Relaxed structures: Mg4LaGa3

In Mg4LaGa3, every Ga atom was replaced by Al, Si or Zn. Each began in the structure of Mg4LaGa3, and the atoms and the lattice relaxed within its symmetry.

Mg4LaGa3 (P4/mmm), relaxed in LDA (VASP):
{"group": "P4/mmm", "cell": {"a": 4.417, "c": 8.752}, "sites": [["Ga", "1b", 0, 0, 0.5], ["Ga", "2h", 0.5, 0.5, 0.1354], ["La", "1a", 0, 0, 0], ["Mg", "4i", 0, 0.5, 0.3212]]}

Mg4LaGa3 (P4/mmm), relaxed in mBEEF (VASP):
{"group": "P4/mmm", "cell": {"a": 4.471, "c": 8.893}, "sites": [["Ga", "1b", 0, 0, 0.5], ["Ga", "2h", 0.5, 0.5, 0.1357], ["La", "1a", 0, 0, 0], ["Mg", "4i", 0, 0.5, 0.3219]]}

Mg4LaAl3 (P4/mmm), relaxed in HISS (our DFT code):
{"group": "P4/mmm", "cell": {"a": 4.596, "c": 9.132}, "sites": [["Al", "1b", 0, 0, 0.5], ["Al", "2h", 0.5, 0.5, 0.1352], ["La", "1a", 0, 0, 0], ["Mg", "4i", 0, 0.5, 0.3207]]}

Mg4LaSi3 (P4/mmm), relaxed in r2SCAN (our DFT code):
{"group": "P4/mmm", "cell": {"a": 4.455, "c": 8.613}, "sites": [["La", "1a", 0, 0, 0], ["Mg", "4i", 0, 0.5, 0.3178], ["Si", "1b", 0, 0, 0.5], ["Si", "2h", 0.5, 0.5, 0.1364]]}

Mg4LaSi3 (P4/mmm), relaxed in LDA (VASP):
{"group": "P4/mmm", "cell": {"a": 4.389, "c": 8.498}, "sites": [["La", "1a", 0, 0, 0], ["Mg", "4i", 0, 0.5, 0.3177], ["Si", "1b", 0, 0, 0.5], ["Si", "2h", 0.5, 0.5, 0.1365]]}

Mg4LaSi3 (P4/mmm), relaxed in mBEEF (VASP):
{"group": "P4/mmm", "cell": {"a": 4.431, "c": 8.551}, "sites": [["La", "1a", 0, 0, 0], ["Mg", "4i", 0, 0.5, 0.3173], ["Si", "1b", 0, 0, 0.5], ["Si", "2h", 0.5, 0.5, 0.1365]]}

Mg4LaSi3 (P4/mmm), relaxed in r2SCAN+SOC (our DFT code):
{"group": "P4/mmm", "cell": {"a": 4.456, "c": 8.606}, "sites": [["La", "1a", 0, 0, 0], ["Mg", "4i", 0, 0.5, 0.3179], ["Si", "1b", 0, 0, 0.5], ["Si", "2h", 0.5, 0.5, 0.1365]]}

Mg4LaSi3 (P4/mmm), relaxed in HSE06 (our DFT code):
{"group": "P4/mmm", "cell": {"a": 4.442, "c": 8.629}, "sites": [["La", "1a", 0, 0, 0], ["Mg", "4i", 0, 0.5, 0.3171], ["Si", "1b", 0, 0, 0.5], ["Si", "2h", 0.5, 0.5, 0.1357]]}

Mg4LaSi3 (P4/mmm), relaxed in HISS (our DFT code):
{"group": "P4/mmm", "cell": {"a": 4.438, "c": 8.615}, "sites": [["La", "1a", 0, 0, 0], ["Mg", "4i", 0, 0.5, 0.317], ["Si", "1b", 0, 0, 0.5], ["Si", "2h", 0.5, 0.5, 0.1355]]}

Mg4LaZn3 (P4/mmm), relaxed in PBEsol (our DFT code):
{"group": "P4/mmm", "cell": {"a": 4.422, "c": 8.973}, "sites": [["La", "1a", 0, 0, 0], ["Mg", "4i", 0, 0.5, 0.3205], ["Zn", "1b", 0, 0, 0.5], ["Zn", "2h", 0.5, 0.5, 0.1339]]}

Mg4LaZn3 (P4/mmm), relaxed in LDA (VASP):
{"group": "P4/mmm", "cell": {"a": 4.376, "c": 8.82}, "sites": [["La", "1a", 0, 0, 0], ["Mg", "4i", 0, 0.5, 0.3206], ["Zn", "1b", 0, 0, 0.5], ["Zn", "2h", 0.5, 0.5, 0.1346]]}

Mg4LaZn3 (P4/mmm), relaxed in r2SCAN+SOC (our DFT code):
{"group": "P4/mmm", "cell": {"a": 4.472, "c": 8.97}, "sites": [["La", "1a", 0, 0, 0], ["Mg", "4i", 0, 0.5, 0.3218], ["Zn", "1b", 0, 0, 0.5], ["Zn", "2h", 0.5, 0.5, 0.1349]]}

Mg4LaZn3 (P4/mmm), relaxed in HSE06 (our DFT code):
{"group": "P4/mmm", "cell": {"a": 4.46, "c": 9.236}, "sites": [["La", "1a", 0, 0, 0], ["Mg", "4i", 0, 0.5, 0.3208], ["Zn", "1b", 0, 0, 0.5], ["Zn", "2h", 0.5, 0.5, 0.1343]]}

Mg4LaZn3 (P4/mmm), relaxed in HISS (our DFT code):
{"group": "P4/mmm", "cell": {"a": 4.459, "c": 9.244}, "sites": [["La", "1a", 0, 0, 0], ["Mg", "4i", 0, 0.5, 0.3208], ["Zn", "1b", 0, 0, 0.5], ["Zn", "2h", 0.5, 0.5, 0.1338]]}

Mg4LaSi3 (P4/mmm), held on the lattice of Mg4LaGa3, relaxed in r2SCAN (our DFT code):
{"group": "P4/mmm", "cell": {"a": 4.504, "c": 8.89}, "sites": [["La", "1a", 0, 0, 0], ["Mg", "4i", 0, 0.5, 0.3168], ["Si", "1b", 0, 0, 0.5], ["Si", "2h", 0.5, 0.5, 0.1347]]}

Mg4LaSi3 (P4/mmm), held on the lattice of Mg4LaGa3, relaxed in PBEsol (our DFT code):
{"group": "P4/mmm", "cell": {"a": 4.468, "c": 8.869}, "sites": [["La", "1a", 0, 0, 0], ["Mg", "4i", 0, 0.5, 0.3167], ["Si", "1b", 0, 0, 0.5], ["Si", "2h", 0.5, 0.5, 0.134]]}

Mg4LaSi3 (P4/mmm), held on the lattice of Mg4LaGa3, relaxed in LDA (VASP):
{"group": "P4/mmm", "cell": {"a": 4.417, "c": 8.753}, "sites": [["La", "1a", 0, 0, 0], ["Mg", "4i", 0, 0.5, 0.3169], ["Si", "1b", 0, 0, 0.5], ["Si", "2h", 0.5, 0.5, 0.1348]]}

Mg4LaSi3 (P4/mmm), held on the lattice of Mg4LaGa3, relaxed in r2SCAN+SOC (our DFT code):
{"group": "P4/mmm", "cell": {"a": 4.503, "c": 8.889}, "sites": [["La", "1a", 0, 0, 0], ["Mg", "4i", 0, 0.5, 0.3168], ["Si", "1b", 0, 0, 0.5], ["Si", "2h", 0.5, 0.5, 0.1347]]}

Mg4LaSi3 (P4/mmm), held on the lattice of Mg4LaGa3, relaxed in HSE06 (our DFT code):
{"group": "P4/mmm", "cell": {"a": 4.516, "c": 8.931}, "sites": [["La", "1a", 0, 0, 0], ["Mg", "4i", 0, 0.5, 0.3161], ["Si", "1b", 0, 0, 0.5], ["Si", "2h", 0.5, 0.5, 0.1339]]}

Mg4LaSi3 (P4/mmm), held on the lattice of Mg4LaGa3, relaxed in HISS (our DFT code):
{"group": "P4/mmm", "cell": {"a": 4.513, "c": 8.908}, "sites": [["La", "1a", 0, 0, 0], ["Mg", "4i", 0, 0.5, 0.3159], ["Si", "1b", 0, 0, 0.5], ["Si", "2h", 0.5, 0.5, 0.1337]]}
